Relaxed structures: Ge2SiN4

Films of Ge2SiN4 with (010) faces were cut to different thicknesses. Each has the bulk's composition, and bare surfaces. Indices refer to the conventional cell of the ordered crystal (P21/m). On the hexagonal axes of the simpler crystal in which Si and Ge aren't told apart, (010) is of the type {0001}. The in-plane lattice was held at the bulk's, and all atoms relaxed.

Ge2SiN4 (P21/m), relaxed in LDA (GPAW):
{"group": "P2_1/m", "cell": {"a": 7.853, "b": 3.013, "c": 7.884, "beta": 119.51}, "sites": [["Ge", "2e", 0.1653, 0.75, 0.7602], ["Ge", "2e", 0.4056, 0.25, 0.175], ["N", "2e", 0.0147, 0.25, 0.6922], ["N", "2e", 0.3009, 0.25, 0.3403], ["N", "2e", 0.3287, 0.75, 0.0258], ["N", "2e", 0.3298, 0.75, 0.658], ["Si", "2e", 0.2373, 0.75, 0.4094]]}

The (010) surface of Ge2SiN4 (P21/m), 4.5 Å film, relaxed in LDA (GPAW):
21
Lattice="7.8922 0.0006 0 -3.878 6.8343 0 0 0 16.0051" pbc="T T F"
N 3.907 2.233 6.158
N -0.882 2.357 6.378
N -1.468 6.546 6.431
N 2.362 4.922 6.483
Ge 5.555 1.433 6.58
Ge 3.848 4.055 6.611
Si 2.526 1.306 6.682
N 5.218 0.29 8.003
N 1.745 2.114 8.003
Ge -0.067 2.745 8.003
N 5.061 4.27 8.003
N 0.095 4.583 8.003
Si 1.648 5.372 8.003
Ge -1.461 5.589 8.003
Si 2.526 1.306 9.324
Ge 5.555 1.433 9.426
Ge 3.848 4.055 9.395
N 2.362 4.922 9.522
N -0.882 2.357 9.627
N -1.468 6.546 9.574
N 3.907 2.233 9.847

The (010) surface of Ge2SiN4 (P21/m), 6.0 Å film, relaxed in LDA (GPAW):
28
Lattice="7.8922 0.0006 0 -3.878 6.8343 0 0 0 17.5077" pbc="T T F"
N 3.904 2.244 6.218
N -1.05 2.456 6.351
N -1.328 6.634 6.388
N 2.356 4.746 6.476
Ge 5.494 1.41 6.674
Ge 3.905 4.027 6.699
Si 2.525 1.372 6.781
Ge -0.11 2.766 7.863
Si 1.667 5.312 7.911
Ge -1.417 5.624 7.86
N 5.402 0.209 8.027
N 1.587 2.013 8.043
N 5.021 4.502 8.038
N 0.096 4.591 8.049
N 3.918 2.244 9.459
N -1.007 2.333 9.47
N 2.427 4.822 9.465
N -1.388 6.626 9.48
Ge 5.431 1.211 9.648
Si 2.347 1.523 9.596
Ge 4.124 4.069 9.645
Si 1.489 5.462 10.727
Ge 0.109 2.808 10.809
Ge -1.48 5.425 10.834
N 1.658 2.089 11.032
N 5.342 0.201 11.119
N 5.064 4.379 11.157
N 0.11 4.591 11.29

The (010) surface of Ge2SiN4 (P21/m), 7.5 Å film, relaxed in LDA (GPAW):
35
Lattice="7.8922 0.0006 0 -3.878 6.8343 0 0 0 19.0103" pbc="T T F"
N 3.904 2.241 6.189
N -1.035 2.417 6.361
N -1.375 6.645 6.408
N 2.391 4.756 6.511
Ge 5.493 1.377 6.605
Ge 3.946 4.035 6.64
Si 2.505 1.391 6.748
Ge -0.145 2.771 7.912
Ge -1.387 5.653 7.91
N 5.321 0.183 7.974
N 1.597 2.081 8.017
N 5.106 4.428 7.987
N 0.1 4.584 7.986
Si 1.674 5.284 7.964
Ge 5.436 1.201 9.505
Si 2.32 1.522 9.505
N -0.923 2.194 9.505
N 3.907 2.245 9.505
Ge 4.122 4.094 9.505
N 2.476 4.926 9.505
N -1.493 6.631 9.505
N 5.321 0.183 11.036
N 1.597 2.081 10.993
N 5.106 4.428 11.024
N 0.1 4.584 11.025
Si 1.674 5.284 11.046
Ge -0.145 2.771 11.098
Ge -1.387 5.653 11.101
Si 2.505 1.391 12.262
Ge 5.493 1.377 12.405
Ge 3.946 4.035 12.37
N 2.391 4.756 12.499
N -1.035 2.417 12.649
N -1.375 6.645 12.602
N 3.904 2.241 12.822
